Relaxed structures: ZnGeN2

In ZnGeN2, every Ge atom was replaced by Si or Sn. Each began in the structure of ZnGeN2, and the atoms and the lattice relaxed within its symmetry.

ZnGeN2 (R-3m), relaxed in PBE+D3(BJ) (Quantum ESPRESSO):
{"group": "R-3m", "cell": {"a": 2.959, "c": 15.112}, "sites": [["Ge", "3a", 0, 0, 0], ["N", "6c", 0, 0, 0.2603], ["Zn", "3b", 0, 0, 0.5]]}

ZnGeN2 (R-3m), relaxed in optB88-vdW (SIESTA):
{"group": "R-3m", "cell": {"a": 3.009, "c": 15.294}, "sites": [["Ge", "3a", 0, 0, 0], ["N", "6c", 0, 0, 0.2593], ["Zn", "3b", 0, 0, 0.5]]}

ZnSiN2 (R-3m), relaxed in PBE (VASP):
{"group": "R-3m", "cell": {"a": 2.844, "c": 15.091}, "sites": [["N", "6c", 0, 0, 0.2663], ["Si", "3a", 0, 0, 0], ["Zn", "3b", 0, 0, 0.5]]}

ZnSiN2 (R-3m), relaxed in PBE+D3(BJ) (Quantum ESPRESSO):
{"group": "R-3m", "cell": {"a": 2.818, "c": 14.92}, "sites": [["N", "6c", 0, 0, 0.2657], ["Si", "3a", 0, 0, 0], ["Zn", "3b", 0, 0, 0.5]]}

ZnSiN2 (R-3m), relaxed in optB88-vdW (SIESTA):
{"group": "R-3m", "cell": {"a": 2.859, "c": 15.099}, "sites": [["N", "6c", 0, 0, 0.2658], ["Si", "3a", 0, 0, 0], ["Zn", "3b", 0, 0, 0.5]]}

ZnSnN2 (R-3m), unstable to distortion according to a learned potential, relaxed in PBE (VASP):
{"group": "R-3m", "cell": {"a": 3.205, "c": 15.655}, "sites": [["N", "6c", 0, 0, 0.2535], ["Sn", "3a", 0, 0, 0], ["Zn", "3b", 0, 0, 0.5]]}

ZnSnN2 (R-3m), unstable to distortion according to a learned potential, relaxed in optB88-vdW (SIESTA):
{"group": "R-3m", "cell": {"a": 3.223, "c": 15.701}, "sites": [["N", "6c", 0, 0, 0.2519], ["Sn", "3a", 0, 0, 0], ["Zn", "3b", 0, 0, 0.5]]}

ZnSnN2 (R-3m), held on the lattice of ZnGeN2, relaxed in PBE (VASP):
{"group": "R-3m", "cell": {"a": 2.991, "c": 15.281}, "sites": [["N", "6c", 0, 0, 0.251], ["Sn", "3a", 0, 0, 0], ["Zn", "3b", 0, 0, 0.5]]}

ZnSnN2 (R-3m), held on the lattice of ZnGeN2, relaxed in optB88-vdW (SIESTA):
{"group": "R-3m", "cell": {"a": 3.009, "c": 15.294}, "sites": [["N", "6c", 0, 0, 0.2498], ["Sn", "3a", 0, 0, 0], ["Zn", "3b", 0, 0, 0.5]]}
